Relaxed structures: Y6PtIn2

In Y6PtIn2, one Y atom in 18 (14-fold site) was replaced by Zr, Hf or Ta. All runs used one cell of 27 atoms, in which the atoms and the lattice relaxed.

Y6PtIn2 (P-62m), relaxed in r2SCAN:
{"group": "P-62m", "cell": {"a": 8.674, "c": 3.902}, "sites": [["In", "2d", "1/3", "2/3", 0.5], ["Pt", "1a", 0, 0, 0], ["Y", "3f", 0, 0.6029, 0], ["Y", "3g", 0, 0.2433, 0.5]]}

Y6PtIn2 (P-62m), relaxed in PBEsol:
{"group": "P-62m", "cell": {"a": 8.573, "c": 3.81}, "sites": [["In", "2d", "1/3", "2/3", 0.5], ["Pt", "1a", 0, 0, 0], ["Y", "3f", 0, 0.396, 0], ["Y", "3g", 0, 0.7539, 0.5]]}

Y6PtIn2 (P-62m), relaxed in HSE06:
{"group": "P-62m", "cell": {"a": 8.743, "c": 3.864}, "sites": [["In", "2d", "1/3", "2/3", 0.5], ["Pt", "1a", 0, 0, 0], ["Y", "3f", 0, 0.6072, 0], ["Y", "3g", 0, 0.244, 0.5]]}

Zr substituting for Y (14-fold site) in Y6PtIn2 (P-62m), 1 in 18, relaxed in r2SCAN:
{"group": "Amm2", "cell": {"a": 11.678, "b": 14.901, "c": 8.673}, "sites": [["In", "4d", 0, 0.1679, 0.5], ["In", "8f", 0.3313, 0.1681, 0.4982], ["Pt", "2b", 0.5, 0, 0.0099], ["Pt", "4c", 0.1633, 0, 0.9796], ["Y", "2b", 0.5, 0, 0.3929], ["Y", "4c", 0.1622, 0, 0.4152], ["Y", "4c", 0.3357, 0, 0.7552], ["Y", "4d", 0, 0.1199, 0.1236], ["Y", "4e", 0.5, 0.1996, 0.8], ["Y", "8f", 0.1619, 0.1936, 0.801], ["Y", "8f", 0.3301, 0.1218, 0.1222], ["Zr", "2a", 0, 0, 0.7644]]}

Zr substituting for Y (14-fold site) in Y6PtIn2 (P-62m), 1 in 18, relaxed in PBEsol:
{"group": "Amm2", "cell": {"a": 11.36, "b": 14.761, "c": 8.577}, "sites": [["In", "4d", 0, 0.1668, 0.5021], ["In", "8f", 0.3318, 0.1682, 0.4989], ["Pt", "2b", 0.5, 0, 0.0028], ["Pt", "4c", 0.161, 0, 0.9832], ["Y", "2b", 0.5, 0, 0.3936], ["Y", "4c", 0.1633, 0, 0.41], ["Y", "4c", 0.3326, 0, 0.7516], ["Y", "4d", 0, 0.1223, 0.1259], ["Y", "4e", 0.5, 0.198, 0.8017], ["Y", "8f", 0.1625, 0.1941, 0.8027], ["Y", "8f", 0.33, 0.1222, 0.1233], ["Zr", "2a", 0, 0, 0.755]]}

Zr substituting for Y (14-fold site) in Y6PtIn2 (P-62m), 1 in 18, relaxed in HSE06:
{"group": "Amm2", "cell": {"a": 11.619, "b": 15.002, "c": 8.716}, "sites": [["In", "4e", 0.5, 0.168, 0.498], ["In", "8f", 0.1675, 0.1687, 0.4968], ["Pt", "2a", 0, 0, 0.0096], ["Pt", "4c", 0.3357, 0, 0.9842], ["Y", "2a", 0, 0, 0.391], ["Y", "4c", 0.1652, 0, 0.7561], ["Y", "4c", 0.3368, 0, 0.4139], ["Y", "4d", 0, 0.1972, 0.8002], ["Y", "4e", 0.5, 0.1204, 0.1239], ["Y", "8f", 0.1689, 0.1224, 0.1214], ["Y", "8f", 0.3388, 0.1916, 0.8005], ["Zr", "2b", 0.5, 0, 0.7721]]}

Hf substituting for Y (14-fold site) in Y6PtIn2 (P-62m), 1 in 18, relaxed in r2SCAN:
{"group": "Amm2", "cell": {"a": 11.721, "b": 14.854, "c": 8.66}, "sites": [["Hf", "2a", 0, 0, 0.767], ["In", "4d", 0, 0.1683, 0.5008], ["In", "8f", 0.3309, 0.1681, 0.4984], ["Pt", "2b", 0.5, 0, 0.0117], ["Pt", "4c", 0.1635, 0, 0.9743], ["Y", "2b", 0.5, 0, 0.3918], ["Y", "4c", 0.1609, 0, 0.4177], ["Y", "4c", 0.3379, 0, 0.7536], ["Y", "4d", 0, 0.1191, 0.1234], ["Y", "4e", 0.5, 0.2004, 0.8001], ["Y", "8f", 0.1616, 0.1931, 0.8016], ["Y", "8f", 0.3297, 0.1219, 0.1224]]}

Hf substituting for Y (14-fold site) in Y6PtIn2 (P-62m), 1 in 18, relaxed in PBEsol:
{"group": "Amm2", "cell": {"a": 11.407, "b": 14.72, "c": 8.565}, "sites": [["Hf", "2b", 0.5, 0, 0.7584], ["In", "4e", 0.5, 0.167, 0.5027], ["In", "8f", 0.1687, 0.1683, 0.4989], ["Pt", "2a", 0, 0, 0.0041], ["Pt", "4c", 0.3387, 0, 0.9795], ["Y", "2a", 0, 0, 0.393], ["Y", "4c", 0.1658, 0, 0.7507], ["Y", "4c", 0.3375, 0, 0.4122], ["Y", "4d", 0, 0.1987, 0.8013], ["Y", "4e", 0.5, 0.1215, 0.1255], ["Y", "8f", 0.1701, 0.1222, 0.1235], ["Y", "8f", 0.3377, 0.1938, 0.8028]]}

Hf substituting for Y (14-fold site) in Y6PtIn2 (P-62m), 1 in 18, relaxed in HSE06:
{"group": "Amm2", "cell": {"a": 11.682, "b": 14.936, "c": 8.703}, "sites": [["Hf", "2a", 0, 0, 0.7729], ["In", "4d", 0, 0.1688, 0.4995], ["In", "8f", 0.3324, 0.1684, 0.4977], ["Pt", "2b", 0.5, 0, 0.0116], ["Pt", "4c", 0.1652, 0, 0.9766], ["Y", "2b", 0.5, 0, 0.3894], ["Y", "4c", 0.1609, 0, 0.4164], ["Y", "4c", 0.3381, 0, 0.7533], ["Y", "4d", 0, 0.119, 0.124], ["Y", "4e", 0.5, 0.1983, 0.8007], ["Y", "8f", 0.1612, 0.1914, 0.8019], ["Y", "8f", 0.3306, 0.1224, 0.1217]]}

Ta substituting for Y (14-fold site) in Y6PtIn2 (P-62m), 1 in 18, relaxed in r2SCAN:
{"group": "Amm2", "cell": {"a": 11.742, "b": 14.802, "c": 8.623}, "sites": [["In", "4d", 0, 0.1721, 0.4971], ["In", "8f", 0.3281, 0.1687, 0.4953], ["Pt", "2b", 0.5, 0, 0.0234], ["Pt", "4c", 0.1615, 0, 0.9698], ["Ta", "2a", 0, 0, 0.7714], ["Y", "2b", 0.5, 0, 0.3929], ["Y", "4c", 0.1553, 0, 0.4297], ["Y", "4c", 0.3404, 0, 0.7552], ["Y", "4d", 0, 0.118, 0.1271], ["Y", "4e", 0.5, 0.2019, 0.7963], ["Y", "8f", 0.1584, 0.189, 0.7983], ["Y", "8f", 0.328, 0.1222, 0.1218]]}

Ta substituting for Y (14-fold site) in Y6PtIn2 (P-62m), 1 in 18, relaxed in PBEsol:
{"group": "Amm2", "cell": {"a": 11.379, "b": 14.668, "c": 8.545}, "sites": [["In", "4d", 0, 0.1689, 0.5011], ["In", "8f", 0.3296, 0.1691, 0.4968], ["Pt", "2b", 0.5, 0, 0.0098], ["Pt", "4c", 0.1563, 0, 0.975], ["Ta", "2a", 0, 0, 0.7555], ["Y", "2b", 0.5, 0, 0.3917], ["Y", "4c", 0.1585, 0, 0.4225], ["Y", "4c", 0.3336, 0, 0.7518], ["Y", "4d", 0, 0.1219, 0.1297], ["Y", "4e", 0.5, 0.1992, 0.7995], ["Y", "8f", 0.1592, 0.1901, 0.8012], ["Y", "8f", 0.3275, 0.1221, 0.123]]}

Ta substituting for Y (14-fold site) in Y6PtIn2 (P-62m), 1 in 18, relaxed in HSE06:
{"group": "Amm2", "cell": {"a": 11.725, "b": 14.853, "c": 8.655}, "sites": [["In", "4d", 0, 0.1736, 0.4967], ["In", "8f", 0.3289, 0.1691, 0.4941], ["Pt", "2b", 0.5, 0, 0.0235], ["Pt", "4c", 0.1629, 0, 0.9707], ["Ta", "2a", 0, 0, 0.7761], ["Y", "2b", 0.5, 0, 0.3929], ["Y", "4c", 0.1533, 0, 0.4295], ["Y", "4c", 0.3405, 0, 0.7546], ["Y", "4d", 0, 0.1164, 0.129], ["Y", "4e", 0.5, 0.1997, 0.7964], ["Y", "8f", 0.1576, 0.1876, 0.7984], ["Y", "8f", 0.3286, 0.1224, 0.121]]}
